Relaxed structures: MoRu2

In MoRu2, every Mo atom was replaced by Nb, W or Re. Each began in the structure of MoRu2, and the atoms and the lattice relaxed within its symmetry.

NbRu2 (P63/mmc), relaxed in r2SCAN (our DFT code):
{"group": "P6_3/mmc", "cell": {"a": 2.776, "c": 13.424}, "sites": [["Nb", "2c", "1/3", "2/3", 0.25], ["Ru", "4f", "1/3", "2/3", 0.5775]]}

NbRu2 (P63/mmc), relaxed in PBEsol (our DFT code):
{"group": "P6_3/mmc", "cell": {"a": 2.758, "c": 13.371}, "sites": [["Nb", "2c", "1/3", "2/3", 0.25], ["Ru", "4f", "1/3", "2/3", 0.5776]]}

NbRu2 (P63/mmc), relaxed in LDA (GPAW):
{"group": "P6_3/mmc", "cell": {"a": 2.733, "c": 13.263}, "sites": [["Nb", "2c", "1/3", "2/3", 0.25], ["Ru", "4f", "1/3", "2/3", 0.5776]]}

WRu2 (P63/mmc), relaxed in r2SCAN (our DFT code):
{"group": "P6_3/mmc", "cell": {"a": 2.75, "c": 13.12}, "sites": [["Ru", "4f", "1/3", "2/3", 0.5816], ["W", "2c", "1/3", "2/3", 0.25]]}

WRu2 (P63/mmc), relaxed in PBEsol (our DFT code):
{"group": "P6_3/mmc", "cell": {"a": 2.738, "c": 13.075}, "sites": [["Ru", "4f", "1/3", "2/3", 0.5814], ["W", "2c", "1/3", "2/3", 0.25]]}

WRu2 (P63/mmc), relaxed in LDA (GPAW):
{"group": "P6_3/mmc", "cell": {"a": 2.717, "c": 12.971}, "sites": [["Ru", "4f", "1/3", "2/3", 0.5813], ["W", "2c", "1/3", "2/3", 0.25]]}

ReRu2 (P63/mmc), relaxed in PBEsol (our DFT code):
{"group": "P6_3/mmc", "cell": {"a": 2.718, "c": 12.885}, "sites": [["Re", "2c", "1/3", "2/3", 0.25], ["Ru", "4f", "1/3", "2/3", 0.5842]]}

ReRu2 (P63/mmc), relaxed in LDA (GPAW):
{"group": "P6_3/mmc", "cell": {"a": 2.697, "c": 12.784}, "sites": [["Re", "2c", "1/3", "2/3", 0.25], ["Ru", "4f", "1/3", "2/3", 0.5842]]}

NbRu2 (P63/mmc), held on the lattice of MoRu2, relaxed in r2SCAN (our DFT code):
{"group": "P6_3/mmc", "cell": {"a": 2.741, "c": 13.081}, "sites": [["Nb", "2c", "1/3", "2/3", 0.25], ["Ru", "4f", "1/3", "2/3", 0.5784]]}

NbRu2 (P63/mmc), held on the lattice of MoRu2, relaxed in PBEsol (our DFT code):
{"group": "P6_3/mmc", "cell": {"a": 2.726, "c": 13.03}, "sites": [["Nb", "2c", "1/3", "2/3", 0.25], ["Ru", "4f", "1/3", "2/3", 0.5784]]}

NbRu2 (P63/mmc), held on the lattice of MoRu2, relaxed in LDA (GPAW):
{"group": "P6_3/mmc", "cell": {"a": 2.705, "c": 12.925}, "sites": [["Nb", "2c", "1/3", "2/3", 0.25], ["Ru", "4f", "1/3", "2/3", 0.5785]]}
